Relaxed structures: Pd6AgZn2

Films of Pd6AgZn2 were cut with (001) or (010) faces. Each has the bulk's composition, and bare surfaces. Indices refer to the conventional cell of the ordered crystal (Fmmm). On the tetragonal axes of the simpler crystal in which Zn and Ag aren't told apart, (001) is of the type {110} and (010) is of the type {001}. The in-plane lattice was held at the bulk's, and all atoms relaxed.

Pd6AgZn2 (Fmmm), relaxed in PBEsol (VASP):
{"group": "Fmmm", "cell": {"a": 3.991, "b": 10.863, "c": 11.978}, "sites": [["Ag", "4a", 0, 0, 0], ["Pd", "8h", 0, 0.1666, 0.5], ["Pd", "16m", 0, 0.1602, 0.1706], ["Zn", "8i", 0, 0, 0.337]]}

Pd6AgZn2 (Fmmm), relaxed in SOGGA (VASP):
{"group": "Fmmm", "cell": {"a": 3.961, "b": 10.893, "c": 11.887}, "sites": [["Ag", "4a", 0, 0, 0], ["Pd", "8h", 0, 0.1666, 0.5], ["Pd", "16m", 0, 0.1607, 0.1703], ["Zn", "8i", 0, 0, 0.3365]]}

The (001) surface of Pd6AgZn2 (Fmmm), 12.0 Å film, relaxed in r2SCAN (VASP):
18
Lattice="4.0892 0 0 -2.0446 5.3273 0 0 0 23.075" pbc="T T F"
Pd 2.045 1.682 6.393
Pd 0 3.645 6.393
Zn 0 0 6.507
Ag 2.045 0 8.469
Pd 0 1.783 8.471
Pd 2.045 3.544 8.471
Zn 0 0 10.452
Pd 2.045 1.679 10.579
Pd 0 3.648 10.579
Pd 0 1.679 12.496
Pd 2.045 3.648 12.496
Zn 2.045 0 12.623
Ag 0 0 14.606
Pd 2.045 1.783 14.604
Pd 0 3.544 14.604
Zn 2.045 0 16.568
Pd 0 1.682 16.682
Pd 2.045 3.645 16.682

The (001) surface of Pd6AgZn2 (Fmmm), 12.0 Å film, relaxed in PBEsol (VASP):
18
Lattice="3.9914 0 0 -1.9957 5.4316 0 0 0 23.075" pbc="T T F"
Pd 1.996 1.744 6.526
Pd 0 3.688 6.526
Zn 0 0 6.6
Ag 1.996 0 8.537
Pd 0 1.817 8.538
Pd 1.996 3.615 8.538
Zn 0 0 10.49
Pd 1.996 1.735 10.588
Pd 0 3.697 10.588
Pd 0 1.735 12.487
Pd 1.996 3.697 12.487
Zn 1.996 0 12.585
Ag 0 0 14.538
Pd 1.996 1.817 14.537
Pd 0 3.615 14.537
Zn 1.996 0 16.475
Pd 0 1.744 16.549
Pd 1.996 3.688 16.549

The (001) surface of Pd6AgZn2 (Fmmm), 12.0 Å film, relaxed in SOGGA (VASP):
18
Lattice="3.9596 0 0 -1.9798 5.4491 0 0 0 23.075" pbc="T T F"
Zn 0 0 6.642
Pd 1.98 1.752 6.565
Pd 0 3.697 6.565
Ag 1.98 0 8.561
Pd 0 1.822 8.561
Pd 1.98 3.627 8.561
Zn 0 0 10.503
Pd 1.98 1.745 10.592
Pd 0 3.704 10.592
Pd 0 1.745 12.483
Pd 1.98 3.704 12.483
Zn 1.98 0 12.572
Ag 0 0 14.514
Pd 1.98 1.822 14.514
Pd 0 3.627 14.514
Zn 1.98 0 16.433
Pd 0 1.752 16.51
Pd 1.98 3.697 16.51

The (010) surface of Pd6AgZn2 (Fmmm), 10.9 Å film, relaxed in r2SCAN (VASP):
18
Lattice="6.4614 -0.002 0 -1.2928 3.8795 0 0 0 22.0522" pbc="T T F"
Pd 0 0 6.578
Pd 3.787 1.262 6.721
Pd 1.382 2.616 6.721
Ag -0.646 1.94 8.344
Zn 1.865 0.622 8.352
Zn 3.303 3.256 8.352
Pd 3.817 1.272 10.049
Pd 1.351 2.605 10.049
Pd 0 0 10.142
Pd -0.646 1.94 11.91
Pd 1.998 0.666 12.003
Pd 3.171 3.212 12.003
Ag 0 0 13.708
Zn 3.95 1.316 13.7
Zn 1.219 2.561 13.7
Pd 2.028 0.676 15.331
Pd 3.14 3.202 15.331
Pd -0.646 1.94 15.474

The (010) surface of Pd6AgZn2 (Fmmm), 10.9 Å film, relaxed in PBEsol (VASP):
18
Lattice="6.3127 0 0 -1.2619 3.7867 0 0 0 22.0522" pbc="T T F"
Pd 0 0 6.489
Pd 3.714 1.238 6.614
Pd 1.336 2.549 6.614
Zn 1.83 0.61 8.299
Ag -0.631 1.893 8.294
Zn 3.221 3.177 8.299
Pd 0 0 10.13
Pd 3.742 1.247 10.052
Pd 1.309 2.54 10.052
Pd -0.631 1.893 11.922
Pd 1.94 0.646 12
Pd 3.111 3.14 12
Ag 0 0 13.758
Zn 3.852 1.284 13.753
Zn 1.199 2.503 13.753
Pd 1.967 0.656 15.438
Pd 3.084 3.131 15.438
Pd -0.631 1.893 15.563

The (010) surface of Pd6AgZn2 (Fmmm), 10.9 Å film, relaxed in SOGGA (VASP):
18
Lattice="6.2633 0.0003 0 -1.2518 3.7565 0 0 0 22.0522" pbc="T T F"
Pd 0 0 6.473
Pd 3.69 1.23 6.593
Pd 1.321 2.527 6.593
Zn 1.822 0.607 8.291
Ag -0.626 1.878 8.285
Zn 3.19 3.15 8.291
Pd 0 0 10.126
Pd 3.717 1.239 10.055
Pd 1.295 2.518 10.055
Pd -0.626 1.878 11.926
Pd 1.921 0.64 11.998
Pd 3.091 3.117 11.998
Ag 0 0 13.767
Zn 3.816 1.271 13.761
Zn 1.196 2.485 13.761
Pd 1.947 0.649 15.459
Pd 3.064 3.108 15.459
Pd -0.626 1.878 15.579
